Relaxed structures: SnGe3O8

In SnGe3O8, every Sn atom was replaced by Si, Ti or Hf. Each began in the structure of SnGe3O8, and the atoms and the lattice relaxed within its symmetry.

TiGe3O8 (C2/m), relaxed in PBE (GPAW):
{"group": "C2/m", "cell": {"a": 9.045, "b": 5.874, "c": 4.526, "beta": 90.21}, "sites": [["Ge", "2a", 0, 0, 0], ["Ge", "4f", 0.25, 0.25, 0.5], ["O", "4i", 0.1535, 0, 0.6997], ["O", "4i", 0.1541, 0.5, 0.6839], ["O", "8j", 0.098, 0.2458, 0.1959], ["Ti", "2b", 0, 0.5, 0]]}

TiGe3O8 (C2/m), held on the lattice of SnGe3O8, relaxed in PBE (GPAW):
{"group": "C2/m", "cell": {"a": 9.097, "b": 5.996, "c": 4.582, "beta": 90.76}, "sites": [["Ge", "2a", 0, 0, 0], ["Ge", "4f", 0.25, 0.25, 0.5], ["O", "4i", 0.1537, 0, 0.6978], ["O", "4i", 0.1542, 0.5, 0.682], ["O", "8j", 0.0977, 0.2459, 0.1936], ["Ti", "2b", 0, 0.5, 0]]}
